Relaxed structures: MnFe3Co

Films of MnFe3Co were cut with (010) or (100) faces. Each has the bulk's composition, and bare surfaces. Indices refer to the conventional cell of the ordered crystal (Cmmm). The in-plane lattice was held at the bulk's, and all atoms relaxed.

MnFe3Co (Cmmm), spin-polarized, relaxed in r2SCAN (doubtful):
{"group": "Cmmm", "cell": {"a": 4.078, "b": 20.521, "c": 2.896}, "sites": [["Co", "4i", 0, 0.2018, 0], ["Fe", "4i", 0, 0.3971, 0], ["Fe", "4j", 0, 0.1054, 0.5], ["Fe", "4j", 0, 0.2978, 0.5], ["Mn", "2a", 0, 0, 0], ["Mn", "2c", 0, 0.5, 0.5]]}

The (010) surface of MnFe3Co (Cmmm), 9.9 Å film, spin-polarized, relaxed in PBEsol:
10
Lattice="2.7751 0 0 0 3.9441 0 0 0 20.9362" pbc="T T F"
Fe 1.388 0 6.504
Co 0 1.972 6.608
Fe 0 0 8.499
Fe 1.388 1.972 8.498
Mn 1.388 0 10.468
Mn 0 1.972 10.468
Fe 0 0 12.437
Fe 1.388 1.972 12.438
Co 0 1.972 14.328
Fe 1.388 0 14.432

The (010) surface of MnFe3Co (Cmmm), 9.9 Å film, spin-polarized, relaxed in r2SCAN (doubtful):
10
Lattice="2.8365 0 0 0 4.0136 0 0 0 20.9362" pbc="T T F"
Fe 1.418 0 6.286
Co 0 2.007 6.37
Fe 0 0 8.336
Fe 1.418 2.007 8.296
Mn 1.418 0 10.468
Mn 0 2.007 10.468
Fe 0 0 12.601
Fe 1.418 2.007 12.64
Co 0 2.007 14.566
Fe 1.418 0 14.65

The (100) surface of MnFe3Co (Cmmm), 7.9 Å film, spin-polarized, relaxed in PBEsol (doubtful):
40
Lattice="19.8186 0 0 0 2.7751 0 0 0 18.9166" pbc="T T F"
Fe 2.004 0 6.428
Fe 17.814 0 6.428
Fe 7.878 1.388 6.431
Fe 11.941 1.388 6.431
Fe 3.992 1.388 6.457
Fe 15.826 1.388 6.457
Co 5.959 0 6.598
Co 13.86 0 6.598
Mn 9.909 0 6.698
Mn 0 1.388 6.671
Mn 0 0 8.411
Co 3.963 0 8.436
Co 15.855 0 8.436
Fe 1.993 1.388 8.443
Fe 17.826 1.388 8.443
Fe 7.93 0 8.479
Fe 11.888 0 8.479
Fe 5.956 1.388 8.486
Mn 9.909 1.388 8.46
Fe 13.862 1.388 8.486
Fe 1.979 0 10.438
Fe 17.84 0 10.438
Fe 3.953 1.388 10.431
Fe 15.866 1.388 10.431
Co 5.946 0 10.481
Mn 9.909 0 10.506
Co 13.873 0 10.481
Mn 0 1.388 10.456
Fe 7.917 1.388 10.474
Fe 11.902 1.388 10.474
Mn 0 0 12.219
Mn 9.909 1.388 12.246
Co 3.95 0 12.319
Co 15.868 0 12.319
Fe 7.905 0 12.488
Fe 11.914 0 12.488
Fe 2.031 1.388 12.485
Fe 5.917 1.388 12.46
Fe 13.902 1.388 12.46
Fe 17.787 1.388 12.485
